Relaxed structures: Al4P3Sb

One point defect at a time was put into Al4P3Sb: P vacancy (site 1 of 2); Sb-on-Al antisite (next to 2 P and 2 Sb). The perfect cell has 32 atoms. Its lattice was held, and the atoms relaxed.

A neutral P vacancy (site 1 of 2) in Al4P3Sb (Amm2), 32-atom cell, spin-polarized, relaxed in r2SCAN (VASP):
31
Lattice="0 -7.9966 0 7.9818 -3.9983 5.6498 -7.9818 3.9983 5.6498" pbc="T T T"
Al 0 -0.684 1.052
Al 0 -4.475 2.23
P 4.028 -9.982 2.851
P 0 -2.137 2.898
P -4.028 -1.985 2.851
Al -1.962 -5.585 3.952
Al 1.962 -5.585 3.952
Al -2.028 -2.031 4.186
Al 2.028 -2.031 4.186
Sb 1.955 -7.769 5.463
Sb -1.955 0.228 5.463
P -5.964 -4.061 5.639
P 5.964 -4.061 5.639
P -2.016 -3.897 5.676
P 2.016 -3.897 5.676
Sb 6.148 -8.079 5.836
Sb -6.148 -0.082 5.836
Al 0 -3.951 7.043
Al -3.971 -3.992 7.093
Al 3.971 -3.992 7.093
Al 0 -7.944 7.167
Al 3.922 -7.947 7.16
Al -3.922 0.049 7.16
P -3.921 -1.965 8.444
P 3.921 -1.965 8.444
P 0 -5.966 8.466
P 0 -1.964 8.453
Al -1.958 -6.102 9.844
Al 1.958 -6.102 9.844
Al -1.972 -1.992 9.832
Al 1.972 -1.992 9.832

A neutral P vacancy (site 1 of 2) in Al4P3Sb (Amm2), 32-atom cell, spin-polarized, relaxed in PBE (VASP) (doubtful):
31
Lattice="0 -8.0485 0 8.0345 -4.0243 5.6852 -8.0345 4.0243 5.6852" pbc="T T T"
Al 0 -0.74 1.029
Al 0 -4.525 2.31
P 4.055 -10.047 2.874
P 0 -2.16 2.922
P -4.055 -1.999 2.874
Al -1.975 -5.601 3.962
Al 1.975 -5.601 3.962
Al -2.042 -2.044 4.218
Al 2.042 -2.044 4.218
Sb 1.974 -7.805 5.487
Sb -1.974 0.243 5.487
P -6.001 -4.092 5.667
P 6.001 -4.092 5.667
P -2.031 -3.92 5.718
P 2.031 -3.92 5.718
Sb 6.213 -8.124 5.883
Sb -6.213 -0.075 5.883
Al -3.999 -4.022 7.138
Al 0 -3.974 7.087
Al 3.999 -4.022 7.138
Al 0 -7.993 7.207
Al 3.954 -7.998 7.209
Al -3.954 0.05 7.209
P 0 -6.003 8.516
P -3.949 -1.982 8.492
P 0 -1.971 8.499
P 3.949 -1.982 8.492
Al -1.965 -6.139 9.907
Al 1.965 -6.139 9.907
Al -1.983 -2.002 9.884
Al 1.983 -2.002 9.884

A neutral Sb-on-Al antisite (next to 2 P and 2 Sb) in Al4P3Sb (Amm2), 32-atom cell, spin-polarized, relaxed in r2SCAN (VASP):
{"group": "Imm2", "cell": {"a": 7.997, "b": 15.964, "c": 11.3}, "sites": [["Al", "2a", 0, 0, 0.1158], ["Al", "2a", 0, 0, 0.6416], ["Al", "2b", 0, 0.5, 0.1211], ["Al", "4d", 0, 0.2503, 0.1209], ["Al", "4d", 0, 0.2531, 0.6464], ["Al", "8e", 0.2313, 0.125, 0.8629], ["Al", "8e", 0.241, 0.374, 0.8704], ["P", "4c", 0.2082, 0, 0.263], ["P", "4c", 0.2472, 0.5, 0.2482], ["P", "4d", 0, 0.1258, 0.996], ["P", "4d", 0, 0.3755, 0.9968], ["P", "8e", 0.2455, 0.2485, 0.2496], ["Sb", "2b", 0, 0.5, 0.6548], ["Sb", "4d", 0, 0.128, 0.5061], ["Sb", "4d", 0, 0.3702, 0.4902]]}

A neutral Sb-on-Al antisite (next to 2 P and 2 Sb) in Al4P3Sb (Amm2), 32-atom cell, spin-polarized, relaxed in PBE (VASP):
{"group": "Imm2", "cell": {"a": 8.049, "b": 16.069, "c": 11.37}, "sites": [["Al", "2a", 0, 0, 0.1155], ["Al", "2a", 0, 0, 0.6416], ["Al", "2b", 0, 0.5, 0.1212], ["Al", "4d", 0, 0.2504, 0.1211], ["Al", "4d", 0, 0.2533, 0.6465], ["Al", "8e", 0.2308, 0.125, 0.8626], ["Al", "8e", 0.2404, 0.3739, 0.8704], ["P", "4c", 0.2077, 0, 0.2636], ["P", "4c", 0.2472, 0.5, 0.2481], ["P", "4d", 0, 0.1259, 0.9961], ["P", "4d", 0, 0.3755, 0.9971], ["P", "8e", 0.2454, 0.2484, 0.2496], ["Sb", "2b", 0, 0.5, 0.6551], ["Sb", "4d", 0, 0.1281, 0.506], ["Sb", "4d", 0, 0.3699, 0.4898]]}
